Relaxed structures: SiO2

One point defect at a time was put into strained SiO2: O vacancy; Si vacancy; Li interstitial. The perfect cell has 24 atoms. Its lattice was held, and the atoms relaxed.

SiO2 (P42/mnm), under +1.5% of biaxial strain in the (001) plane, relaxed in PBEsol (VASP):
{"group": "P4_2/mnm", "cell": {"a": 4.257, "c": 2.664}, "sites": [["O", "4g", 0.1925, 0.1925, 0.5], ["Si", "2a", 0, 0, 0]]}

A neutral O vacancy in SiO2 (P42/mnm), under +1.5% of biaxial strain in the (001) plane, 24-atom cell, relaxed in PBEsol (VASP):
{"group": "Imm2", "cell": {"a": 6.02, "b": 10.655, "c": 6.02}, "sites": [["O", "2a", 0, 0, 0.3071], ["O", "2a", 0, 0, 0.6913], ["O", "2b", 0, 0.5, 0.2996], ["O", "4d", 0, 0.2488, 0.6936], ["O", "4d", 0, 0.2528, 0.3083], ["O", "8e", 0.1916, 0.376, 0.9924], ["O", "8e", 0.1925, 0.124, 0.0029], ["Si", "2a", 0, 0, 0.0008], ["Si", "2b", 0, 0.5, 0.0108], ["Si", "4d", 0, 0.126, 0.4974], ["Si", "4d", 0, 0.2498, 0.0006], ["Si", "4d", 0, 0.3814, 0.5086]]}

A neutral Si vacancy in SiO2 (P42/mnm), under +1.5% of biaxial strain in the (001) plane, 24-atom cell, spin-polarized, relaxed in PBEsol (VASP):
{"group": "Immm", "cell": {"a": 6.02, "b": 6.02, "c": 10.655}, "sites": [["O", "4e", 0.1937, 0, 0], ["O", "4f", 0.1833, 0, 0.5], ["O", "8l", 0, 0.2905, 0.1351], ["O", "8l", 0, 0.3082, 0.3747], ["O", "8m", 0.1958, 0, 0.2526], ["Si", "2b", 0, 0.5, 0.5], ["Si", "4i", 0, 0, 0.1247], ["Si", "4i", 0, 0, 0.3753], ["Si", "4j", 0, 0.5, 0.2421]]}

A neutral Li interstitial in SiO2 (P42/mnm), under +1.5% of biaxial strain in the (001) plane, 24-atom cell, relaxed in PBEsol (VASP):
{"group": "C2/m", "cell": {"a": 8.514, "b": 10.655, "c": 6.02, "beta": 135.0}, "sites": [["Li", "2c", 0, 0, 0.5], ["O", "4i", 0.2229, 0.5, 0.283], ["O", "4i", 0.2485, 0, 0.3062], ["O", "8j", 0.0547, 0.3723, 0.7918], ["O", "8j", 0.0562, 0.1217, 0.7959], ["O", "8j", 0.2406, 0.2505, 0.2954], ["Si", "4e", 0.25, 0.25, 0], ["Si", "4i", 0.2366, 0.5, 0.9671], ["Si", "8j", 0.2417, 0.3732, 0.494]]}
